Relaxed structures: In6GaSb7

In In6GaSb7, every Ga atom was replaced by B or Al. Each began in the structure of In6GaSb7, and the atoms and the lattice relaxed within its symmetry.

In6GaSb7 (R3), relaxed in vdW-DF3-opt1 (Quantum ESPRESSO):
{"group": "R3", "cell": {"a": 12.122, "c": 11.206}, "sites": [["Ga", "3a", 0, 0, 0.7152], ["In", "9b", 0.0496, 0.8108, 0.3845], ["In", "9b", 0.1437, 0.4275, 0.71], ["Sb", "3a", 0, 0, 0.9532], ["Sb", "9b", 0.0433, 0.8168, 0.6371], ["Sb", "9b", 0.1449, 0.4288, 0.9623]]}

In6BSb7 (R3), relaxed in PBEsol (our DFT code):
{"group": "R3", "cell": {"a": 11.817, "c": 10.95}, "sites": [["B", "3a", 0, 0, 0.7172], ["In", "9b", 0.0566, 0.8157, 0.3937], ["In", "9b", 0.1456, 0.4239, 0.7004], ["Sb", "3a", 0, 0, 0.928], ["Sb", "9b", 0.0332, 0.8332, 0.6502], ["Sb", "9b", 0.1511, 0.4286, 0.9573]]}

In6BSb7 (R3), relaxed in HISS (our DFT code):
{"group": "R3", "cell": {"a": 11.776, "c": 10.938}, "sites": [["B", "3a", 0, 0, 0.7173], ["In", "9b", 0.0554, 0.8148, 0.393], ["In", "9b", 0.1454, 0.4245, 0.7018], ["Sb", "3a", 0, 0, 0.9282], ["Sb", "9b", 0.0346, 0.8331, 0.649], ["Sb", "9b", 0.1503, 0.429, 0.9577]]}

In6AlSb7 (R3), relaxed in r2SCAN (our DFT code):
{"group": "R3", "cell": {"a": 12.152, "c": 11.249}, "sites": [["Al", "3a", 0, 0, 0.7149], ["In", "9b", 0.0493, 0.8106, 0.3841], ["In", "9b", 0.1439, 0.4278, 0.7108], ["Sb", "3a", 0, 0, 0.9536], ["Sb", "9b", 0.0437, 0.8164, 0.6364], ["Sb", "9b", 0.1445, 0.4287, 0.9626]]}

In6AlSb7 (R3), relaxed in PBEsol (our DFT code):
{"group": "R3", "cell": {"a": 12.106, "c": 11.187}, "sites": [["Al", "3a", 0, 0, 0.7145], ["In", "9b", 0.0492, 0.8104, 0.3839], ["In", "9b", 0.1439, 0.4279, 0.7107], ["Sb", "3a", 0, 0, 0.954], ["Sb", "9b", 0.0439, 0.8161, 0.6364], ["Sb", "9b", 0.1444, 0.4287, 0.9628]]}

In6AlSb7 (R3), relaxed in vdW-DF3-opt1 (Quantum ESPRESSO):
{"group": "R3", "cell": {"a": 12.13, "c": 11.214}, "sites": [["Al", "3a", 0, 0, 0.7146], ["In", "9b", 0.0493, 0.8105, 0.3841], ["In", "9b", 0.1439, 0.4279, 0.7105], ["Sb", "3a", 0, 0, 0.9536], ["Sb", "9b", 0.0437, 0.8163, 0.6366], ["Sb", "9b", 0.1446, 0.4287, 0.9626]]}

In6AlSb7 (R3), relaxed in HSE06 (VASP):
{"group": "R3", "cell": {"a": 12.138, "c": 11.238}, "sites": [["Al", "3a", 0, 0, 0.7148], ["In", "9b", 0.0492, 0.8106, 0.3842], ["In", "9b", 0.1437, 0.4278, 0.7108], ["Sb", "3a", 0, 0, 0.9537], ["Sb", "9b", 0.0439, 0.8162, 0.6363], ["Sb", "9b", 0.1445, 0.4288, 0.9625]]}

In6AlSb7 (R3), relaxed in HISS (our DFT code):
{"group": "R3", "cell": {"a": 12.064, "c": 11.17}, "sites": [["Al", "3a", 0, 0, 0.7145], ["In", "9b", 0.0489, 0.8102, 0.384], ["In", "9b", 0.1437, 0.428, 0.7112], ["Sb", "3a", 0, 0, 0.9539], ["Sb", "9b", 0.0442, 0.816, 0.6359], ["Sb", "9b", 0.1443, 0.4289, 0.9627]]}

In6AlSb7 (R3), relaxed in LDA (SIESTA):
{"group": "R3", "cell": {"a": 12.031, "c": 11.126}, "sites": [["Al", "3a", 0, 0, 0.7146], ["In", "9b", 0.0491, 0.8102, 0.3838], ["In", "9b", 0.144, 0.428, 0.711], ["Sb", "3a", 0, 0, 0.9542], ["Sb", "9b", 0.0441, 0.816, 0.6361], ["Sb", "9b", 0.1443, 0.4287, 0.9629]]}
